Relaxed structures: TaMnPt2

In TaMnPt2, one Ta atom in 8 was replaced by Nb or Hf. All runs used one cell of 32 atoms, in which the atoms and the lattice relaxed.

Nb substituting for Ta in TaMnPt2 (P4/mmm), 1 in 8, spin-polarized, relaxed in r2SCAN:
{"group": "I4/mmm", "cell": {"a": 11.026, "c": 7.938}, "sites": [["Mn", "8i", 0, 0.2498, 0], ["Mn", "8j", 0, 0.2503, 0.5], ["Nb", "2a", 0, 0, 0], ["Pt", "16k", 0.1249, 0.3751, 0.25], ["Pt", "16m", 0.1252, 0.1252, 0.2512], ["Ta", "2b", 0, 0, 0.5], ["Ta", "4c", 0, 0.5, 0], ["Ta", "8h", 0.2499, 0.2499, 0]]}

Nb substituting for Ta in TaMnPt2 (P4/mmm), 1 in 8, spin-polarized, relaxed in PBEsol:
{"group": "I4/mmm", "cell": {"a": 10.861, "c": 7.907}, "sites": [["Mn", "8i", 0, 0.2496, 0], ["Mn", "8j", 0, 0.2503, 0.5], ["Nb", "2a", 0, 0, 0], ["Pt", "16k", 0.125, 0.375, 0.25], ["Pt", "16m", 0.1251, 0.1251, 0.2507], ["Ta", "2b", 0, 0, 0.5], ["Ta", "4c", 0, 0.5, 0], ["Ta", "8h", 0.2498, 0.2498, 0]]}

Nb substituting for Ta in TaMnPt2 (P4/mmm), 1 in 8, spin-polarized, relaxed in r2SCAN+rVV10:
{"group": "I4/mmm", "cell": {"a": 10.98, "c": 7.915}, "sites": [["Mn", "8i", 0, 0.2498, 0], ["Mn", "8j", 0, 0.2503, 0.5], ["Nb", "2a", 0, 0, 0], ["Pt", "16k", 0.1249, 0.3751, 0.25], ["Pt", "16m", 0.1252, 0.1252, 0.2511], ["Ta", "2b", 0, 0, 0.5], ["Ta", "4c", 0, 0.5, 0], ["Ta", "8h", 0.2499, 0.2499, 0]]}

Hf substituting for Ta in TaMnPt2 (P4/mmm), 1 in 8, spin-polarized, relaxed in r2SCAN:
{"group": "I4/mmm", "cell": {"a": 11.055, "c": 7.933}, "sites": [["Hf", "2a", 0, 0, 0], ["Mn", "8i", 0, 0.256, 0], ["Mn", "8j", 0, 0.2502, 0.5], ["Pt", "16k", 0.1249, 0.3751, 0.25], ["Pt", "16m", 0.1257, 0.1257, 0.2506], ["Ta", "2b", 0, 0, 0.5], ["Ta", "4c", 0, 0.5, 0], ["Ta", "8h", 0.2498, 0.2498, 0]]}

Hf substituting for Ta in TaMnPt2 (P4/mmm), 1 in 8, spin-polarized, relaxed in PBEsol:
{"group": "I4/mmm", "cell": {"a": 10.889, "c": 7.907}, "sites": [["Hf", "2a", 0, 0, 0], ["Mn", "8i", 0, 0.2547, 0], ["Mn", "8j", 0, 0.2504, 0.5], ["Pt", "16k", 0.1249, 0.3751, 0.25], ["Pt", "16m", 0.1257, 0.1257, 0.2524], ["Ta", "2b", 0, 0, 0.5], ["Ta", "4c", 0, 0.5, 0], ["Ta", "8h", 0.249, 0.249, 0]]}

Hf substituting for Ta in TaMnPt2 (P4/mmm), 1 in 8, spin-polarized, relaxed in r2SCAN+rVV10:
{"group": "I4/mmm", "cell": {"a": 11.007, "c": 7.911}, "sites": [["Hf", "2a", 0, 0, 0], ["Mn", "8i", 0, 0.2556, 0], ["Mn", "8j", 0, 0.2502, 0.5], ["Pt", "16k", 0.1249, 0.3751, 0.25], ["Pt", "16m", 0.1257, 0.1257, 0.2508], ["Ta", "2b", 0, 0, 0.5], ["Ta", "4c", 0, 0.5, 0], ["Ta", "8h", 0.2497, 0.2497, 0]]}
